Relaxed structures: Li2AgTlCl6

In Li2AgTlCl6, one Tl atom in 4 was replaced by Al or Ge. All runs used one cell of 40 atoms, in which the atoms and the lattice relaxed.

Li2AgTlCl6 (R3), relaxed in HSE06:
{"group": "R3", "cell": {"a": 6.593, "c": 18.039}, "sites": [["Ag", "3a", 0, 0, 0.2109], ["Cl", "9b", 0.0007, 0.319, 0.0902], ["Cl", "9b", 0.0139, 0.6331, 0.2594], ["Li", "3a", 0, 0, 0.4926], ["Li", "3a", 0, 0, 0.9998], ["Tl", "3a", 0, 0, 0.6888]]}

Li2AgTlCl6 (R3), relaxed in PBEsol:
{"group": "R3", "cell": {"a": 6.488, "c": 17.823}, "sites": [["Ag", "3a", 0, 0, 0.7992], ["Cl", "9b", 0.0238, 0.3523, 0.5738], ["Cl", "9b", 0.0368, 0.6927, 0.0747], ["Li", "3a", 0, 0, 0.5038], ["Li", "3a", 0, 0, 0.9997], ["Tl", "3a", 0, 0, 0.311]]}

Li2AgTlCl6 (R3), relaxed in r2SCAN+rVV10:
{"group": "R3", "cell": {"a": 6.503, "c": 17.799}, "sites": [["Ag", "3a", 0, 0, 0.2041], ["Cl", "9b", 0.0076, 0.3196, 0.0919], ["Cl", "9b", 0.0084, 0.6332, 0.2587], ["Li", "3a", 0, 0, 0.0008], ["Li", "3a", 0, 0, 0.495], ["Tl", "3a", 0, 0, 0.689]]}

Al substituting for Tl in Li2AgTlCl6 (R3), 1 in 4, relaxed in HSE06:
{"group": "R3", "cell": {"a": 13.082, "c": 17.955}, "sites": [["Ag", "3a", 0, 0, 0.7903], ["Ag", "9b", 0.1673, 0.338, 0.12], ["Al", "3a", 0, 0, 0.3193], ["Cl", "9b", 0.0009, 0.8502, 0.2517], ["Cl", "9b", 0.0022, 0.8403, 0.9107], ["Cl", "9b", 0.0025, 0.1885, 0.7379], ["Cl", "9b", 0.0076, 0.6907, 0.7423], ["Cl", "9b", 0.0089, 0.3334, 0.2401], ["Cl", "9b", 0.0154, 0.1492, 0.4016], ["Cl", "9b", 0.1648, 0.6765, 0.2407], ["Cl", "9b", 0.1727, 0.0219, 0.075], ["Li", "3a", 0, 0, 0.0001], ["Li", "3a", 0, 0, 0.507], ["Li", "9b", 0.0082, 0.5059, 0.9967], ["Li", "9b", 0.1719, 0.8257, 0.8451], ["Tl", "9b", 0.0011, 0.4997, 0.3118]]}

Al substituting for Tl in Li2AgTlCl6 (R3), 1 in 4, relaxed in PBEsol:
{"group": "R3", "cell": {"a": 12.879, "c": 17.712}, "sites": [["Ag", "3a", 0, 0, 0.7981], ["Ag", "9b", 0.166, 0.3368, 0.1297], ["Al", "3a", 0, 0, 0.3184], ["Cl", "9b", 0.0012, 0.1844, 0.7401], ["Cl", "9b", 0.0018, 0.3468, 0.9045], ["Cl", "9b", 0.0023, 0.8487, 0.2495], ["Cl", "9b", 0.0044, 0.8449, 0.9077], ["Cl", "9b", 0.0067, 0.6854, 0.7434], ["Cl", "9b", 0.0124, 0.1502, 0.4014], ["Cl", "9b", 0.1662, 0.6804, 0.2385], ["Cl", "9b", 0.1702, 0.0166, 0.0753], ["Li", "3a", 0, 0, 0.5039], ["Li", "3a", 0, 0, 0.9983], ["Li", "9b", 0.0083, 0.5068, 0.9968], ["Li", "9b", 0.1698, 0.8264, 0.8409], ["Tl", "9b", 0.0006, 0.4991, 0.3117]]}

Al substituting for Tl in Li2AgTlCl6 (R3), 1 in 4, relaxed in r2SCAN:
{"group": "R3", "cell": {"a": 13.003, "c": 17.898}, "sites": [["Ag", "3a", 0, 0, 0.7974], ["Ag", "9b", 0.1659, 0.3359, 0.1292], ["Al", "3a", 0, 0, 0.3182], ["Cl", "9b", 0.0012, 0.1857, 0.7386], ["Cl", "9b", 0.0014, 0.3439, 0.9052], ["Cl", "9b", 0.0024, 0.8499, 0.2493], ["Cl", "9b", 0.0043, 0.8426, 0.9086], ["Cl", "9b", 0.006, 0.6868, 0.7421], ["Cl", "9b", 0.0122, 0.1493, 0.4002], ["Cl", "9b", 0.1664, 0.6781, 0.239], ["Cl", "9b", 0.1709, 0.0191, 0.0746], ["Li", "3a", 0, 0, 0.5044], ["Li", "3a", 0, 0, 0.9992], ["Li", "9b", 0.0084, 0.5059, 0.9975], ["Li", "9b", 0.17, 0.8253, 0.843], ["Tl", "9b", 0.0009, 0.4997, 0.312]]}

Al substituting for Tl in Li2AgTlCl6 (R3), 1 in 4, relaxed in r2SCAN+rVV10:
{"group": "R3", "cell": {"a": 12.901, "c": 17.708}, "sites": [["Ag", "3a", 0, 0, 0.7957], ["Ag", "9b", 0.1653, 0.3347, 0.1281], ["Al", "3a", 0, 0, 0.3183], ["Cl", "9b", 0.0004, 0.187, 0.7401], ["Cl", "9b", 0.0021, 0.8486, 0.2489], ["Cl", "9b", 0.0028, 0.3446, 0.9055], ["Cl", "9b", 0.0042, 0.687, 0.7429], ["Cl", "9b", 0.0065, 0.8437, 0.9087], ["Cl", "9b", 0.0131, 0.1505, 0.401], ["Cl", "9b", 0.1684, 0.6791, 0.2393], ["Cl", "9b", 0.1695, 0.0202, 0.0752], ["Li", "3a", 0, 0, 0.5046], ["Li", "3a", 0, 0, 0.9978], ["Li", "9b", 0.0081, 0.5054, 0.9969], ["Li", "9b", 0.1693, 0.8257, 0.842], ["Tl", "9b", 0.0008, 0.4999, 0.3117]]}

Ge substituting for Tl in Li2AgTlCl6 (R3), 1 in 4, spin-polarized, relaxed in HSE06:
{"group": "R3", "cell": {"a": 13.12, "c": 18.008}, "sites": [["Ag", "3a", 0, 0, 0.7896], ["Ag", "9b", 0.001, 0.5007, 0.7931], ["Cl", "9b", 0.0003, 0.341, 0.9081], ["Cl", "9b", 0.0016, 0.8408, 0.9097], ["Cl", "9b", 0.0048, 0.1896, 0.739], ["Cl", "9b", 0.0061, 0.6896, 0.7407], ["Cl", "9b", 0.0065, 0.8425, 0.246], ["Cl", "9b", 0.012, 0.1533, 0.4037], ["Cl", "9b", 0.1664, 0.6751, 0.2414], ["Cl", "9b", 0.1733, 0.0232, 0.0741], ["Ge", "3a", 0, 0, 0.3163], ["Li", "3a", 0, 0, 0.0001], ["Li", "3a", 0, 0, 0.506], ["Li", "9b", 0.0055, 0.5027, 0.9987], ["Li", "9b", 0.1684, 0.8299, 0.8424], ["Tl", "9b", 0.0004, 0.5003, 0.3115]]}

Ge substituting for Tl in Li2AgTlCl6 (R3), 1 in 4, spin-polarized, relaxed in PBEsol:
{"group": "R3", "cell": {"a": 12.912, "c": 17.813}, "sites": [["Ag", "3a", 0, 0, 0.7987], ["Ag", "9b", 0.003, 0.502, 0.8024], ["Cl", "9b", 0.0021, 0.3447, 0.9058], ["Cl", "9b", 0.0036, 0.1851, 0.7407], ["Cl", "9b", 0.0042, 0.684, 0.7418], ["Cl", "9b", 0.0043, 0.8454, 0.907], ["Cl", "9b", 0.0054, 0.1532, 0.4039], ["Cl", "9b", 0.0104, 0.8428, 0.243], ["Cl", "9b", 0.1689, 0.6797, 0.2395], ["Cl", "9b", 0.1714, 0.0183, 0.0747], ["Ge", "3a", 0, 0, 0.3161], ["Li", "3a", 0, 0, 0.5028], ["Li", "3a", 0, 0, 0.9988], ["Li", "9b", 0.0056, 0.502, 0.999], ["Li", "9b", 0.1674, 0.8304, 0.8381], ["Tl", "9b", 0.0002, 0.5006, 0.3112]]}

Ge substituting for Tl in Li2AgTlCl6 (R3), 1 in 4, spin-polarized, relaxed in r2SCAN:
{"group": "R3", "cell": {"a": 13.043, "c": 17.976}, "sites": [["Ag", "3a", 0, 0, 0.7973], ["Ag", "9b", 0.0025, 0.5015, 0.8005], ["Cl", "9b", 0.0015, 0.3425, 0.9065], ["Cl", "9b", 0.0035, 0.8429, 0.9078], ["Cl", "9b", 0.0036, 0.1867, 0.7395], ["Cl", "9b", 0.0044, 0.6859, 0.7407], ["Cl", "9b", 0.0079, 0.8416, 0.2439], ["Cl", "9b", 0.0083, 0.1535, 0.4031], ["Cl", "9b", 0.1682, 0.677, 0.2399], ["Cl", "9b", 0.1718, 0.0203, 0.0738], ["Ge", "3a", 0, 0, 0.3163], ["Li", "3a", 0, 0, 0.5043], ["Li", "3a", 0, 0, 0.9994], ["Li", "9b", 0.0056, 0.5023, 0.9991], ["Li", "9b", 0.1677, 0.8297, 0.8403], ["Tl", "9b", 0.0004, 0.5006, 0.3116]]}

Ge substituting for Tl in Li2AgTlCl6 (R3), 1 in 4, spin-polarized, relaxed in r2SCAN+rVV10:
{"group": "R3", "cell": {"a": 12.939, "c": 17.792}, "sites": [["Ag", "3a", 0, 0, 0.7957], ["Ag", "9b", 0.0028, 0.5016, 0.7991], ["Cl", "9b", 0.0025, 0.1876, 0.7406], ["Cl", "9b", 0.0028, 0.6863, 0.7415], ["Cl", "9b", 0.0033, 0.3434, 0.9068], ["Cl", "9b", 0.0055, 0.8439, 0.908], ["Cl", "9b", 0.0071, 0.8401, 0.2439], ["Cl", "9b", 0.0101, 0.1551, 0.404], ["Cl", "9b", 0.1702, 0.6781, 0.2402], ["Cl", "9b", 0.1704, 0.0211, 0.0745], ["Ge", "3a", 0, 0, 0.3165], ["Li", "3a", 0, 0, 0.5041], ["Li", "3a", 0, 0, 0.9981], ["Li", "9b", 0.0052, 0.5021, 0.9981], ["Li", "9b", 0.1673, 0.8293, 0.8397], ["Tl", "9b", 0.0003, 0.5006, 0.3113]]}
